Relaxed structures: SnAs

In SnAs, every As atom was replaced by P or Sb. Each began in the structure of SnAs, and the atoms and the lattice relaxed within its symmetry.

SnAs (Fm-3m), relaxed in PBE+rVV10L (VASP):
{"group": "Fm-3m", "cell": {"a": 5.774}, "sites": [["As", "4a", 0, 0, 0], ["Sn", "4b", 0, 0, 0.5]]}

SnAs (Fm-3m), relaxed in PW91 (SIESTA):
{"group": "Fm-3m", "cell": {"a": 5.857}, "sites": [["As", "4a", 0, 0, 0], ["Sn", "4b", 0, 0, 0.5]]}

SnP (Fm-3m), relaxed in PBE+rVV10L (VASP):
{"group": "Fm-3m", "cell": {"a": 5.566}, "sites": [["P", "4a", 0, 0, 0], ["Sn", "4b", 0, 0, 0.5]]}

SnSb (Fm-3m), relaxed in PBE+rVV10L (VASP):
{"group": "Fm-3m", "cell": {"a": 6.154}, "sites": [["Sb", "4a", 0, 0, 0], ["Sn", "4b", 0, 0, 0.5]]}

SnSb (Fm-3m), relaxed in PW91 (SIESTA):
{"group": "Fm-3m", "cell": {"a": 6.222}, "sites": [["Sb", "4a", 0, 0, 0], ["Sn", "4b", 0, 0, 0.5]]}

SnSb (Fm-3m), held on the lattice of SnAs, relaxed in PBEsol (our DFT code):
{"group": "Fm-3m", "cell": {"a": 5.712}, "sites": [["Sb", "4a", 0, 0, 0], ["Sn", "4b", 0, 0, 0.5]]}

SnSb (Fm-3m), held on the lattice of SnAs, relaxed in PBE+rVV10L (VASP):
{"group": "Fm-3m", "cell": {"a": 5.774}, "sites": [["Sb", "4a", 0, 0, 0], ["Sn", "4b", 0, 0, 0.5]]}

SnSb (Fm-3m), held on the lattice of SnAs, relaxed in r2SCAN (our DFT code):
{"group": "Fm-3m", "cell": {"a": 5.75}, "sites": [["Sb", "4a", 0, 0, 0], ["Sn", "4b", 0, 0, 0.5]]}
